Relaxed structures: InGa2AlO6

One point defect at a time was put into InGa2AlO6: In-on-Ga antisite (site 1 of 2); Li interstitial. The perfect cell has 40 atoms. Its lattice was held, and the atoms relaxed.

A neutral Li interstitial in InGa2AlO6 (R3), 40-atom cell, relaxed in PBEsol (VASP):
{"group": "R3", "cell": {"a": 10.157, "c": 13.64}, "sites": [["Al", "3a", 0, 0, 0.1658], ["Al", "9b", 0.1674, 0.8314, 0.4851], ["Ga", "3a", 0, 0, 0.3682], ["Ga", "3a", 0, 0, 0.8307], ["Ga", "9b", 0.0005, 0.4996, 0.8519], ["Ga", "9b", 0.0012, 0.5001, 0.3609], ["In", "3a", 0, 0, 0.6247], ["In", "9b", 0.1657, 0.8309, 0.9709], ["Li", "3a", 0, 0, 0.9976], ["O", "9b", 0.0062, 0.1637, 0.0873], ["O", "9b", 0.0078, 0.6726, 0.0882], ["O", "9b", 0.011, 0.3628, 0.2457], ["O", "9b", 0.019, 0.815, 0.58], ["O", "9b", 0.0195, 0.8669, 0.2515], ["O", "9b", 0.1621, 0.4891, 0.0901], ["O", "9b", 0.1645, 0.0082, 0.7482], ["O", "9b", 0.174, 0.1464, 0.9115]]}
